Relaxed structures: HfTi2

Films of HfTi2 with (11-20) faces were cut to different thicknesses. Each has the bulk's composition, and bare surfaces. The in-plane lattice was held at the bulk's, and all atoms relaxed.

HfTi2 (P-6m2), relaxed in PBEsol (GPAW):
{"group": "P-6m2", "cell": {"a": 4.663, "c": 2.886}, "sites": [["Hf", "1f", "2/3", "1/3", 0.5], ["Ti", "1a", 0, 0, 0], ["Ti", "1d", "1/3", "2/3", 0.5]]}

The (11-20) surface of HfTi2 (P-6m2), 4.7 Å film, relaxed in PBEsol (GPAW):
6
Lattice="2.8863 0 0 0 8.0768 0 0 0 15.3265" pbc="T T F"
Hf 1.443 6.586 6.278
Ti 1.443 1.524 6.495
Ti 0 4.005 7.174
Ti 0 8.043 8.153
Ti 1.443 5.563 8.831
Hf 1.443 2.548 9.048

The (11-20) surface of HfTi2 (P-6m2), 7.0 Å film, relaxed in PBEsol (GPAW):
9
Lattice="2.8863 0 0 0 8.0768 0 0 0 17.653" pbc="T T F"
Hf 1.443 6.719 6.48
Ti 1.443 1.359 6.564
Ti 0 4.062 6.688
Hf 1.443 2.657 8.826
Ti 1.443 5.414 8.826
Ti 0 8.032 8.826
Ti 0 4.062 10.965
Ti 1.443 1.359 11.089
Hf 1.443 6.719 11.173

The (11-20) surface of HfTi2 (P-6m2), 9.3 Å film, relaxed in PBEsol (GPAW):
12
Lattice="2.8863 0 0 0 8.0768 0 0 0 19.9794" pbc="T T F"
Hf 1.443 6.718 6.371
Ti 1.443 1.39 6.552
Ti 0 4.041 6.766
Ti 0 8.029 8.603
Ti 1.443 5.41 8.744
Hf 1.443 2.682 8.886
Hf 1.443 6.72 11.094
Ti 1.443 1.371 11.236
Ti 0 3.99 11.376
Ti 0 0.002 13.213
Ti 1.443 5.428 13.427
Hf 1.443 2.68 13.608

The (11-20) surface of HfTi2 (P-6m2), 11.6 Å film, relaxed in PBEsol (GPAW):
15
Lattice="2.8863 0 0 0 8.0768 0 0 0 22.3059" pbc="T T F"
Hf 1.443 6.725 6.427
Ti 1.443 1.367 6.55
Ti 0 4.063 6.734
Ti 0 8.038 8.697
Hf 1.443 2.672 8.836
Ti 1.443 5.406 8.783
Ti 1.443 1.329 11.153
Ti 0 4.039 11.153
Hf 1.443 6.744 11.153
Hf 1.443 2.672 13.47
Ti 1.443 5.406 13.523
Ti 0 8.038 13.609
Ti 0 4.063 15.572
Ti 1.443 1.367 15.755
Hf 1.443 6.725 15.878
